Computed properties of Ni4SiAs3 (P-6m2)

Ni4SiAs3 was built from Ni4AlAs3 (P-6m2) by replacing Al by Si.

Method
We optimised the atoms and lattice with plane-wave r2SCAN in our DFT code, keeping the symmetry. We then ran the hybrid HSE06 (our DFT code) and the hybrid HSE12s+SOC (our DFT code) on the result. For comparison we relaxed it with PBEsol (our DFT code).

Computing times, on virtual CPUs of a shared AMD EPYC server
Method | k-points | One run
r2SCAN (our DFT code) | 12×12×4 | 70 s on 1 CPU
r2SCAN (GPAW) | 12×12×4 | not given
PBEsol (our DFT code) | 12×12×4 | 43 s on 1 CPU
SCAN+rVV10 (VASP) | 12×12×4 | not given
r2SCAN (our DFT code, second run) | 12×12×4 | 2.2 min on 2 CPUs
HSE06 (our DFT code) | 10×10×3 | 52 s on 6 CPUs
HSE12s+SOC (our DFT code) | 10×10×3 | 2.4 min on 16 CPUs
PBEsol+DMFT (w2dynamics) | 14×14×4 | not given
One run is the wall time to compute the 8-atom cell from scratch, at fixed geometry with those k-points, plus any analysis of its bands, orbitals and charges, which differs between methods. DMFT's k-points and times are for primitive cells, which can have fewer atoms, and one run covers its bands and all the iterations of its loop.

The properties listed below are for a state with no moment on Ni. HSE06 tends to make a metal's bands too wide and its moments too large, so a GGA is often nearer to measurement. HSE12s+SOC tends to make a metal's bands too wide and its moments too large, so a GGA is often nearer to measurement. HSE12s is a refit of the screened hybrid HSE06, with more exact exchange of half the range. The density of states is a broadened average over interpolated bands, and can be 20% or more from the value at the Fermi level itself.

Structure
{"space_group": "P-6m2 (No. 187)", "abc_angstrom": [3.565, 3.565, 9.924], "angles": [90, 90, 120], "sites": [["Si", "1c", 0.3333, 0.6667, 0], ["Ni", "2g", 0, 0, 0.1203], ["Ni", "2g", 0, 0, 0.3724], ["As", "1d", 0.3333, 0.6667, 0.5], ["As", "2i", 0.6667, 0.3333, 0.2417]]}

Properties
Property | Method and value
Formation energy (eV/atom) | r2SCAN gives −0.318, PBEsol gives −0.368
Volume per atom (Å³) | r2SCAN gives 13.65, PBEsol gives 13.46
Bulk modulus (GPa) | PBEsol gives 163
Density of states at E_F (states/eV per atom) | r2SCAN gives 0.41, HSE06 gives 0.27, PBEsol gives 0.48, HSE12s+SOC gives 0.26
Shear modulus (GPa) | PBEsol gives 57
Debye temperature from elasticity (K) | PBEsol gives 388
Highest phonon at Γ (cm⁻¹) | PBEsol gives 324

It has no band gap in r2SCAN. It has none in HSE06 or HSE12s+SOC either. Dynamical mean-field theory (PBEsol+DMFT in w2dynamics; U = 8.5 eV and J = 0.93 eV on Ni d; a static U of 2 eV on As p) describes the paramagnet at 600 K. Such results depend on U and J, and some true Mott insulators stay metals. The paramagnet is a Fermi liquid. It has a mass enhancement of 1.2 and no large unscreened d moment.

Stability
At 0 K, the machine-learned potential PET-OMat-S finds a vibration that is very soft or unstable.